Relaxed structures: Bi3Sb3Se4Te5

In Bi3Sb3Se4Te5, one Se atom in 8 (site 3 of 4) was replaced by S, Cl or I. All runs used one cell of 30 atoms, in which the atoms and the lattice relaxed.

Bi3Sb3Se4Te5 (P1), relaxed in PBE+D3(BJ) (VASP):
30
Lattice="-0.0033 -8.4248 -0.0044 9.9489 -2.1023 0.0282 1.2472 2.1124 10.9056" pbc="T T T"
Te 3.792 -6.318 0.742
Te 3.794 -2.105 0.744
Bi 8.243 -8.422 1.319
Bi 8.245 -4.209 1.321
Sb 2.206 -8.423 2.13
Sb 2.208 -4.211 2.132
Te 6.628 -6.314 2.817
Te 6.63 -2.102 2.819
Te 10.327 -8.418 3.719
Te 10.329 -4.206 3.721
Te 4.255 -4.21 4.338
Te 4.257 0.002 4.341
Sb 8.494 -6.313 5.166
Sb 8.495 -2.1 5.168
Bi 2.715 -6.315 5.893
Bi 2.717 -2.102 5.895
Se 7.108 -8.417 6.49
Se 7.11 -4.205 6.492
Te 10.713 -6.31 7.334
Te 10.715 -2.097 7.336
Se 4.419 -6.315 8.218
Se 4.42 -2.103 8.22
Bi 8.84 -4.203 8.784
Bi 8.842 0.009 8.786
Sb 3.014 -4.207 9.475
Sb 3.015 0.006 9.477
Se 7.45 -6.307 10.161
Se 7.452 -2.094 10.163
Se 1.326 -6.314 10.835
Se 1.328 -2.101 10.837

S substituting for Se (site 3 of 4) in Bi3Sb3Se4Te5 (P1), 1 in 8, relaxed in PBE+D3(BJ) (VASP):
30
Lattice="-0.0036 -8.4069 -0.0044 9.9336 -2.0975 0.0306 1.248 2.1079 10.8846" pbc="T T T"
Te 3.78 -6.31 0.733
Te 3.783 -2.095 0.738
Bi 8.275 -8.436 1.291
Bi 8.28 -4.165 1.298
Sb 2.166 -8.406 2.093
Sb 2.216 -4.202 2.136
Te 6.669 -6.301 2.757
Te 6.623 -2.095 2.807
Te 10.311 -8.4 3.721
Te 10.317 -4.198 3.727
Te 4.27 -4.207 4.328
Te 4.237 0.009 4.298
Sb 8.478 -6.298 5.15
Sb 8.472 -2.098 5.162
Bi 2.713 -6.303 5.879
Bi 2.736 -2.096 5.889
Se 7.104 -8.4 6.512
Se 7.084 -4.197 6.482
Te 10.697 -6.289 7.315
Te 10.701 -2.099 7.319
Se 4.401 -6.302 8.219
Se 4.373 -2.097 8.253
Bi 8.813 -4.193 8.771
Bi 8.853 0.009 8.777
Sb 2.966 -4.228 9.485
Sb 2.967 0.037 9.488
Se 7.444 -6.302 10.148
Se 7.448 -2.081 10.153
S 1.355 -6.3 10.826
Se 1.317 -2.097 10.821

Cl substituting for Se (site 3 of 4) in Bi3Sb3Se4Te5 (P1), 1 in 8, relaxed in PBE+D3(BJ) (VASP):
30
Lattice="-0.0041 -8.5141 -0.0056 9.9102 -2.1237 0.0657 1.2843 2.1363 10.9281" pbc="T T T"
Te 3.809 -6.364 0.762
Te 3.808 -2.143 0.772
Bi 8.173 -4.287 1.344
Bi 8.184 -8.479 1.363
Sb 2.177 -4.261 2.142
Sb 2.325 -8.503 2.193
Te 6.65 -6.377 2.838
Te 6.633 -2.129 2.855
Te 10.303 -8.511 3.762
Te 10.295 -4.242 3.758
Te 4.221 -4.249 4.363
Te 4.253 -0.001 4.378
Sb 8.539 -6.363 5.22
Sb 8.477 -2.136 5.219
Bi 2.7 -6.368 5.934
Bi 2.649 -2.14 5.896
Se 7.078 -8.501 6.51
Se 7.134 -4.252 6.525
Te 10.695 -6.387 7.424
Te 10.696 -2.107 7.419
Se 4.437 -6.383 8.244
Se 4.453 -2.12 8.244
Bi 8.825 -4.243 8.841
Bi 8.711 0.007 8.78
Sb 3.143 -4.194 9.47
Sb 3.128 -0.046 9.469
Se 7.44 -6.366 10.204
Se 7.431 -2.122 10.209
Cl 1.309 -6.377 10.815
Se 1.37 -2.123 10.858

I substituting for Se (site 3 of 4) in Bi3Sb3Se4Te5 (P1), 1 in 8, relaxed in PBE+D3(BJ) (VASP):
30
Lattice="-0.0107 -8.553 -0.0099 9.9796 -2.1257 0.0596 1.2891 2.1525 10.9437" pbc="T T T"
Te 3.834 -6.369 0.767
Te 3.83 -2.169 0.775
Bi 8.125 -8.43 1.427
Bi 8.11 -4.383 1.399
Sb 2.143 -4.28 2.119
Sb 2.41 -8.541 2.242
Te 6.669 -2.132 2.875
Te 6.574 -6.395 2.974
Te 10.368 -8.542 3.73
Te 10.358 -4.241 3.726
Te 4.187 -4.25 4.364
Te 4.301 -0.019 4.469
Sb 8.626 -6.377 5.222
Sb 8.554 -2.133 5.224
Bi 2.7 -6.393 5.934
Bi 2.613 -2.151 5.895
Se 7.131 -8.522 6.459
Se 7.23 -4.258 6.522
Te 10.762 -6.419 7.439
Te 10.76 -2.092 7.435
Se 4.571 -2.133 8.135
Se 4.47 -6.4 8.212
Bi 8.717 0.021 8.767
Bi 8.913 -4.251 8.85
Sb 3.253 -4.15 9.418
Sb 3.238 -0.107 9.418
Se 7.48 -6.362 10.201
Se 7.47 -2.14 10.199
I 1.353 -6.403 10.846
Se 1.385 -2.122 10.859
